Relaxed structures: Ga2Al2N3P

In Ga2Al2N3P, every P atom was replaced by As or Sb. Each began in the structure of Ga2Al2N3P, and the atoms and the lattice relaxed within its symmetry.

Ga2Al2N3As (P3m1), relaxed in PBE (Quantum ESPRESSO):
{"group": "P3m1", "cell": {"a": 3.303, "c": 11.472}, "sites": [["Al", "1b", "1/3", "2/3", 0.517], ["Al", "1b", "1/3", "2/3", 0.9558], ["As", "1b", "1/3", "2/3", 0.1755], ["Ga", "1c", "2/3", "1/3", 0.297], ["Ga", "1c", "2/3", "1/3", 0.7371], ["N", "1b", "1/3", "2/3", 0.684], ["N", "1c", "2/3", "1/3", 0.471], ["N", "1c", "2/3", "1/3", 0.9128]]}

Ga2Al2N3Sb (P3m1), relaxed in PBE (Quantum ESPRESSO):
{"group": "P3m1", "cell": {"a": 3.153, "c": 14.349}, "sites": [["Al", "1b", "1/3", "2/3", 0.5531], ["Al", "1b", "1/3", "2/3", 0.913], ["Ga", "1c", "2/3", "1/3", 0.3707], ["Ga", "1c", "2/3", "1/3", 0.7332], ["N", "1b", "1/3", "2/3", 0.687], ["N", "1c", "2/3", "1/3", 0.514], ["N", "1c", "2/3", "1/3", 0.8726], ["Sb", "1b", "1/3", "2/3", 0.1065]]}
